Relaxed structures: In2O3

In In2O3, every In atom was replaced by Al, Sc or Gd. Each began in the structure of In2O3, and the atoms and the lattice relaxed within its symmetry.

In2O3 (C2/m), relaxed in PBEsol:
{"group": "C2/m", "cell": {"a": 12.114, "b": 3.31, "c": 6.856, "beta": 106.3}, "sites": [["In", "4i", 0.1328, 0, 0.825], ["In", "4i", 0.149, 0.5, 0.3271], ["O", "4i", 0.0268, 0.5, 0.7986], ["O", "4i", 0.1598, 0, 0.5325], ["O", "4i", 0.2076, 0, 0.1448]]}

Sc2O3 (C2/m), relaxed in PBEsol:
{"group": "C2/m", "cell": {"a": 11.783, "b": 3.137, "c": 6.72, "beta": 107.29}, "sites": [["O", "4i", 0.0311, 0.5, 0.7977], ["O", "4i", 0.1581, 0, 0.5238], ["O", "4i", 0.2107, 0, 0.1463], ["Sc", "4i", 0.1384, 0, 0.8222], ["Sc", "4i", 0.1466, 0.5, 0.325]]}

Sc2O3 (C2/m), held on the lattice of In2O3, relaxed in PBEsol:
{"group": "C2/m", "cell": {"a": 12.114, "b": 3.31, "c": 6.856, "beta": 106.31}, "sites": [["O", "4i", 0.0319, 0.5, 0.7831], ["O", "4i", 0.1636, 0, 0.5289], ["O", "4i", 0.2043, 0, 0.1421], ["Sc", "4i", 0.1357, 0, 0.8254], ["Sc", "4i", 0.1475, 0.5, 0.3356]]}

Sc2O3 (C2/m), held on the lattice of In2O3, relaxed in r2SCAN:
{"group": "C2/m", "cell": {"a": 12.123, "b": 3.305, "c": 6.864, "beta": 106.3}, "sites": [["O", "4i", 0.0317, 0.5, 0.7843], ["O", "4i", 0.1629, 0, 0.5287], ["O", "4i", 0.2047, 0, 0.1424], ["Sc", "4i", 0.1359, 0, 0.8248], ["Sc", "4i", 0.1471, 0.5, 0.3345]]}
